Tetragonal CsAgPb2Br6 from first principles

CsAgPb2Br6 was modelled from CsRbPb2I6 (P4/mmm; itself made from CsPbI3 by substitution) by replacing Rb by Na, then replacing I by Br, then replacing Na by Ag.

Method
Structure relaxed by PBEsol in the program VASP. Also run on that structure: the hybrid HSE06@PBE (GPAW). Relaxed separately: the machine-learned potential PET-OMAD-S.

Computing times, on virtual CPUs of a shared server
Method | k-points | One run
PBEsol (VASP) | 4×4×2 | not given
r2SCAN (VASP) | 4×4×2 | not given
HSE06@PBE (GPAW) | 2×2×1 | 61 s on 2 CPUs
PET-OMAD-S | n/a | under 1 s on 1 CPU
One run is the wall time to compute the 10-atom cell from scratch, at fixed geometry with those k-points, plus any analysis of its bands, orbitals and charges, which differs between methods.

A machine-learned potential finds that this structure, once disturbed, distorts and gains at least 185 meV per atom. Spin-orbit coupling is left out of the properties listed below, though the crystal holds Pb. The formation energy's elemental references include the Br2 molecule.

Structure
data_CsAgPb2Br6
_symmetry_space_group_name_H-M 'P4/mmm'
_symmetry_Int_Tables_number 123
_cell_length_a 5.737
_cell_length_b 5.737
_cell_length_c 11.764
_cell_angle_alpha 90
_cell_angle_beta 90
_cell_angle_gamma 90
loop_
_atom_site_label
_atom_site_fract_x
_atom_site_fract_y
_atom_site_fract_z
Ag1 0.5 0.5 0
Br1 0 0 0
Br2 0 0.5 0.1902
Br3 0 0 0.5
Cs1 0.5 0.5 0.5
Pb1 0 0 0.2388

Properties
Band gap (eV): PBEsol gives 0.84, HSE06@PBE gives 1.68
Formation energy (eV/atom): PBEsol gives −0.847, PET-OMAD-S gives −0.845
Volume per atom (Å³): PBEsol gives 38.71, PET-OMAD-S gives 38.75
Harmonic-mean electron mass (m_e): PBEsol gives 0.520
Harmonic-mean hole mass (m_e): PBEsol gives 0.37

In PBEsol the gap is indirect; the valence edge is mainly Br p and Pb s; the conduction edge is mainly Ag s.

Stability
At 0 K, PET-OMAD-S finds it unstable, with imaginary vibration at the zone centre (down to 73i cm⁻¹).